Relaxed structures: FeRh

Films of FeRh with (110) faces were cut to different thicknesses. Each has the bulk's composition, and bare surfaces. The in-plane lattice was held at the bulk's, and all atoms relaxed.

The (110) surface of FeRh (Pm-3m), 12.8 Å film, spin-polarized, relaxed in PBE (Quantum ESPRESSO):
12
Lattice="3.0084 0 0 0 4.2545 0 0 0 23.6267" pbc="T T F"
Fe 0 2.127 6.444
Rh 1.504 0 6.598
Fe 0 0 8.6
Rh 1.504 2.127 8.619
Rh 1.504 0 10.75
Fe 0 2.127 10.75
Fe 0 0 12.877
Rh 1.504 2.127 12.877
Rh 1.504 0 15.008
Fe 0 2.127 15.027
Rh 1.504 2.127 17.029
Fe 0 0 17.183
